Re3FeAs10 (P-1)

The starting structure is that of Re2P5 (P-1), with the Re on one of its sites replaced by Fe, and P replaced by As.

Method
VASP relaxed the atoms and the lattice in PBE, with PBE PAW potentials (Fe_pv, As, Re), a 520 eV cutoff, Gaussian smearing of 0.1 eV and 4×3×4 k-points along the computed cell's own vectors. The spins are collinear and spin–orbit coupling is left out, so no moment has an orbital part. An atom's moment is the part within a sphere round it, so the atoms' moments needn't add up to the cell's. In a test, such moments on V to Ni lay typically 0.2 to 0.4 μB from measured ordered moments. In a test, a search of spin orders like the one below ended with antiparallel spins for three in four known antiferromagnets, and with parallel ones for seven in eight ferromagnets.

Computing times, on virtual CPUs of a shared Intel Xeon server
Method | k-points | Work | Runs | Total CPU time
PBE (VASP) | 4×3×4 | 1 cell of 28 atoms, relaxed | 5 | 9.9 h
A total includes any relaxation, mostly from another method's geometry, and further runs for band edges, spin states, other properties or references, whose cells and meshes can differ.

The PBE formation energy is against the pure elements, each relaxed by the same method, and has no fitted corrections. In a test on known compounds, such values lay typically 0.05 eV per atom from measured enthalpies, and over 0.18 in one case of ten. It doesn't show whether the crystal is stable against other compounds.

Structure
The crystal is triclinic (P-1). Its 28-atom cell in fractional coordinates:
a, b, c = 7.857, 8.732, 8.777 Å; α, β, γ = 68.91°, 66.95°, 87.06°
Fe 0.0393 0.0928 0.0993
Fe 0.9607 0.9072 0.9007
As 0.0221 0.7864 0.1624
As 0.9779 0.2136 0.8376
As 0.7297 0.16 0.2488
As 0.2703 0.84 0.7512
As 0.5236 0.2959 0.9572
As 0.4764 0.7041 0.0428
As 0.7117 0.738 0.5962
As 0.2883 0.262 0.4038
As 0.866 0.951 0.6502
As 0.134 0.049 0.3498
As 0.6626 0.1578 0.552
As 0.3374 0.8422 0.448
As 0.6456 0.9417 0.0188
As 0.3544 0.0583 0.9812
As 0.1516 0.5818 0.5204
As 0.8484 0.4182 0.4796
As 0.372 0.4426 0.6513
As 0.628 0.5574 0.3487
As 0.8919 0.5915 0.9447
As 0.1081 0.4085 0.0553
Re 0.5746 0.4297 0.1356
Re 0.4254 0.5703 0.8644
Re 0.1859 0.525 0.2433
Re 0.8141 0.475 0.7567
Re 0.7078 0.8632 0.2802
Re 0.2922 0.1368 0.7198

Spin moments in μB, in the same order of atoms:
PBE: 0.96 0.96 −0.04 −0.04 −0.02 −0.02 0.00 0.00 0.00 0.00 0.00 0.00 0.00 0.00 0.02 0.02 0.00 0.00 0.00 0.00 −0.01 −0.01 −0.01 −0.01 −0.02 −0.02 0.02 0.02

Results
Net spin moment of the 28-atom cell: PBE gives 1.68 μB
Formation energy: PBE gives −0.027 eV/atom
Volume: PBE gives 18.36 Å³ per atom

In PBE the state given has parallel spins, and no gap or one of under 0.1 eV. Its spins started with sizes of 3 μB on Fe. The crystal was first relaxed from a start with parallel spins, and one other pattern of signs was then tried at that geometry. The first state is the one given. The other had antiparallel spins that cancel, and lay 46 meV per atom of Fe above it. An order that wasn't tried may lie lower. The relaxation kept the symmetry of the atoms and their starting spins. Any distortions of under 0.02 Å were then averaged out.